Tetragonal Mn4Co2CuAg from first principles

Mn4Co2CuAg was modelled from Mn2CoAg (P4/mmm; itself made from NiMn by substitution) by making a 1 + 1 superlattice of Ag and Cu (001) planes (on the ordered crystal's own axes).

Method
Structure relaxed by PBEsol in the program GPAW. Also run on that structure: LDA (VASP). Relaxed separately: the machine-learned potential SevenNet-l3i5.

Computing times, on virtual CPUs of a shared server
Method | k-points | One run
PBEsol (GPAW) | 13×13×3 | 4.6 min on 8 CPUs
LDA (VASP) | 13×13×3 | not given
SevenNet-l3i5 | n/a | under 1 s on 1 CPU
One run is the wall time to compute the 8-atom cell from scratch, at fixed geometry with those k-points, plus any analysis of its bands, orbitals and charges, which differs between methods.

The density of states is a broadened average over interpolated bands, and can be 20% or more from the value at the Fermi level itself. The formation energy's elemental references include antiferromagnetic fcc Mn. Bulk Mn4Co2CuAg (1 + 1 superlattice) was computed with parallel spins. At its relaxed geometry under PBEsol, one antiparallel start ends about 30 meV per magnetic atom lower, so the moment, gap and stability given are not the ground state's.

Properties
Property | PBEsol | SevenNet-l3i5 | LDA
Formation energy (eV/atom) | 0.219 | 0.089 | n/a
Spin moment per atom (μB) | 2.11 | n/a | 2.06
Volume per atom (Å³) | 12.78 | 13.15 | n/a
Bulk modulus (GPa) | n/a | 105 | n/a
Density of states within 0.4 eV of E_F (states/eV per atom) | 0.76 | n/a | 0.93

It has no band gap in PBEsol, and the states at the Fermi level are mainly Mn d and Co d.

Stability
At 0 K, SevenNet-l3i5 finds it unstable, with imaginary vibration in a supercell of 32 atoms (down to 53i cm⁻¹). In PBEsol it is unstable against its elements.

Structure
data_Mn4Co2CuAg
_symmetry_space_group_name_H-M 'P4/mmm'
_symmetry_Int_Tables_number 123
_cell_length_a 2.889
_cell_length_b 2.889
_cell_length_c 12.253
_cell_angle_alpha 90
_cell_angle_beta 90
_cell_angle_gamma 90
loop_
_atom_site_label
_atom_site_fract_x
_atom_site_fract_y
_atom_site_fract_z
Mn1 0 0 0.1219
Mn2 0 0 0.3483
Co1 0.5 0.5 0.2348
Cu1 0.5 0.5 0
Ag1 0.5 0.5 0.5